Trigonal KHFCl from first principles

KHFCl was modelled from LiHFCl (R3m; itself made from LiF2H by substitution) by replacing Li by K.

How was it computed?
We optimised the atoms and lattice with plane-wave PBE in our DFT code, keeping the symmetry. We then ran r2SCAN (GPAW) on the result. For comparison we relaxed it with the machine-learned potential SevenNet-l3i5.

Computing times, on virtual CPUs of a shared Intel Xeon (Granite Rapids) server
Method | k-points | One run
PBE (our DFT code) | 8×8×8 | 30 s on 1 CPU
r2SCAN (GPAW) | 8×8×8 | not given
SevenNet-l3i5 | n/a | under 1 s on 1 CPU
One run is the wall time to compute the 4-atom cell from scratch, at fixed geometry with those k-points, plus any analysis of its bands, orbitals and charges, which differs between methods.

A machine-learned potential finds that this structure, once disturbed, distorts and gains at least 13 meV per atom.

Where are the atoms?
The crystal is trigonal (R3m). Its primitive cell in extended XYZ format, in Å:
4
Lattice="2.3111 4.0029 0 -2.3111 4.0029 0 0 -2.6686 5.4561" pbc="T T T"
H 0 2.669 2.389
K 0 0 0.272
F 0 2.669 1.371
Cl 0 2.669 4.153

K has 3 Cl at 3.10 and 3 F at 2.89 Å.

What does the calculation predict?
Property | Method and value
Band gap (eV) | PBE gives 4.99, r2SCAN gives 5.63
Formation energy (eV/atom) | PBE gives −1.804, SevenNet-l3i5 gives −1.791
Volume per atom (Å³) | PBE gives 25.24, SevenNet-l3i5 gives 24.02
Mean static permittivity | PBE gives 4.2
Harmonic-mean electron mass (m_e) | PBE gives 0.568
Mean electronic permittivity | PBE gives 1.90
Highest TO phonon at Γ (cm⁻¹) | PBE gives 2418, SevenNet-l3i5 gives 1656

In PBE the gap is nearly direct; the valence edge is mainly Cl p; the conduction edge is mainly K s.

What is known of its stability?
At 0 K, PBE finds almost no stiffness against one strain.